Relaxed structures: Sc3Co2Si3

Hydrostatic pressure was applied to Sc3Co2Si3. The atoms and the lattice relaxed at each pressure.

Sc3Co2Si3 (Cmcm), relaxed in PBEsol (GPAW):
{"group": "Cmcm", "cell": {"a": 3.892, "b": 9.844, "c": 12.692}, "sites": [["Co", "8f", 0, 0.2841, 0.5831], ["Sc", "4c", 0, 0.1429, 0.25], ["Sc", "8f", 0, 0.4206, 0.113], ["Si", "4c", 0, 0.1637, 0.75], ["Si", "8f", 0, 0.1136, 0.0412]]}

Sc3Co2Si3 (Cmcm), at 2.5 GPa, relaxed in PBEsol (GPAW):
{"group": "Cmcm", "cell": {"a": 3.872, "b": 9.782, "c": 12.618}, "sites": [["Co", "8f", 0, 0.2841, 0.5833], ["Sc", "4c", 0, 0.1428, 0.25], ["Sc", "8f", 0, 0.4211, 0.1132], ["Si", "4c", 0, 0.1632, 0.75], ["Si", "8f", 0, 0.1134, 0.0412]]}

Sc3Co2Si3 (Cmcm), at 5 GPa, relaxed in PBEsol (GPAW):
{"group": "Cmcm", "cell": {"a": 3.852, "b": 9.724, "c": 12.549}, "sites": [["Co", "8f", 0, 0.2841, 0.5835], ["Sc", "4c", 0, 0.1426, 0.25], ["Sc", "8f", 0, 0.4215, 0.1135], ["Si", "4c", 0, 0.1628, 0.75], ["Si", "8f", 0, 0.1131, 0.0413]]}

Sc3Co2Si3 (Cmcm), at 10 GPa, relaxed in PBEsol (GPAW):
{"group": "Cmcm", "cell": {"a": 3.817, "b": 9.62, "c": 12.427}, "sites": [["Co", "8f", 0, 0.2839, 0.5838], ["Sc", "4c", 0, 0.1424, 0.25], ["Sc", "8f", 0, 0.4222, 0.1138], ["Si", "4c", 0, 0.1621, 0.75], ["Si", "8f", 0, 0.1127, 0.0414]]}
